Relaxed structures: MoSe2

A uniaxial stress strained a sheet of MoSe2 in its plane, at right angles to a shortest lattice vector. Positive strain is tensile. The atoms and the rest of the lattice relaxed, so that the only stress is the imposed one.

A sheet of MoSe2, -2.4% uniaxial strain in its plane, at right angles to a shortest lattice vector, relaxed in PBEsol (GPAW):
3
Lattice="2.7611 -1.6426 0 0 3.2851 0 0 0 16.3449" pbc="T T F"
Se 0.924 1.643 6.498
Mo 1.833 0 8.173
Se 0.924 1.643 9.848

A sheet of MoSe2, -1.2% uniaxial strain in its plane, at right angles to a shortest lattice vector, relaxed in PBEsol (GPAW):
3
Lattice="2.795 -1.6377 0 0 3.2754 0 0 0 16.3449" pbc="T T F"
Se 0.934 1.638 6.503
Mo 1.859 0 8.173
Se 0.934 1.638 9.843

A sheet of MoSe2, +1.2% uniaxial strain in its plane, at right angles to a shortest lattice vector, relaxed in PBEsol (GPAW):
3
Lattice="2.8629 -1.6293 0 0 3.2587 0 0 0 16.3449" pbc="T T F"
Se 0.952 1.629 6.514
Mo 1.912 0 8.173
Se 0.952 1.629 9.832

A sheet of MoSe2, +2.4% uniaxial strain in its plane, at right angles to a shortest lattice vector, relaxed in PBEsol (GPAW):
3
Lattice="2.8969 -1.6257 0 0 3.2513 0 0 0 16.3449" pbc="T T F"
Se 0.962 1.626 6.52
Mo 1.938 0 8.173
Se 0.962 1.626 9.826

A sheet of MoSe2, +2.4% uniaxial strain in its plane, at right angles to a shortest lattice vector, other dimensions held, relaxed in PBEsol (GPAW):
3
Lattice="2.8969 -1.6333 0 0 3.2666 0 0 0 16.3449" pbc="T T F"
Se 0.963 1.633 6.523
Mo 1.937 0 8.173
Se 0.963 1.633 9.823
